Relaxed structures: TaWSe3Te

In TaWSe3Te, every Ta atom was replaced by V or Mo. Each began in the structure of TaWSe3Te, and the atoms and the lattice relaxed within its symmetry.

VWSe3Te (P3m1), spin-polarized, relaxed in r2SCAN+rVV10 (our DFT code):
{"group": "P3m1", "cell": {"a": 3.373, "c": 13.293}, "sites": [["Se", "1a", 0, 0, 0.1217], ["Se", "1c", "2/3", "1/3", 0.6326], ["Se", "1c", "2/3", "1/3", 0.8794], ["Te", "1a", 0, 0, 0.3746], ["V", "1c", "2/3", "1/3", 0.2357], ["W", "1a", 0, 0, 0.756]]}

MoWSe3Te (P3m1), relaxed in LDA (VASP):
{"group": "P3m1", "cell": {"a": 3.309, "c": 13.063}, "sites": [["Mo", "1c", "2/3", "1/3", 0.2387], ["Se", "1a", 0, 0, 0.1143], ["Se", "1c", "2/3", "1/3", 0.6282], ["Se", "1c", "2/3", "1/3", 0.8813], ["Te", "1a", 0, 0, 0.3829], ["W", "1a", 0, 0, 0.7546]]}

VWSe3Te (P3m1), held on the lattice of TaWSe3Te, spin-polarized, relaxed in r2SCAN+D3(BJ) (our DFT code):
{"group": "P3m1", "cell": {"a": 3.426, "c": 13.286}, "sites": [["Se", "1a", 0, 0, 0.1228], ["Se", "1c", "2/3", "1/3", 0.634], ["Se", "1c", "2/3", "1/3", 0.8782], ["Te", "1a", 0, 0, 0.3734], ["V", "1c", "2/3", "1/3", 0.2356], ["W", "1a", 0, 0, 0.7561]]}

VWSe3Te (P3m1), held on the lattice of TaWSe3Te, spin-polarized, relaxed in rVV10 (our DFT code):
{"group": "P3m1", "cell": {"a": 3.481, "c": 13.396}, "sites": [["Se", "1a", 0, 0, 0.1215], ["Se", "1c", "2/3", "1/3", 0.6332], ["Se", "1c", "2/3", "1/3", 0.8801], ["Te", "1a", 0, 0, 0.3738], ["V", "1c", "2/3", "1/3", 0.2346], ["W", "1a", 0, 0, 0.7567]]}

VWSe3Te (P3m1), held on the lattice of TaWSe3Te, spin-polarized, relaxed in LDA (VASP):
{"group": "P3m1", "cell": {"a": 3.374, "c": 13.025}, "sites": [["Se", "1a", 0, 0, 0.1204], ["Se", "1c", "2/3", "1/3", 0.6323], ["Se", "1c", "2/3", "1/3", 0.8827], ["Te", "1a", 0, 0, 0.3737], ["V", "1c", "2/3", "1/3", 0.2331], ["W", "1a", 0, 0, 0.7577]]}

VWSe3Te (P3m1), held on the lattice of TaWSe3Te, spin-polarized, relaxed in r2SCAN+rVV10 (our DFT code):
{"group": "P3m1", "cell": {"a": 3.43, "c": 13.348}, "sites": [["Se", "1a", 0, 0, 0.1232], ["Se", "1c", "2/3", "1/3", 0.6344], ["Se", "1c", "2/3", "1/3", 0.8776], ["Te", "1a", 0, 0, 0.373], ["V", "1c", "2/3", "1/3", 0.2357], ["W", "1a", 0, 0, 0.756]]}

VWSe3Te (P3m1), held on the lattice of TaWSe3Te, spin-polarized, relaxed in HSE06+D3(BJ) (our DFT code):
{"group": "P3m1", "cell": {"a": 3.36, "c": 12.73}, "sites": [["Se", "1a", 0, 0, 0.119], ["Se", "1c", "2/3", "1/3", 0.6269], ["Se", "1c", "2/3", "1/3", 0.8826], ["Te", "1a", 0, 0, 0.3797], ["V", "1c", "2/3", "1/3", 0.237], ["W", "1a", 0, 0, 0.7547]]}
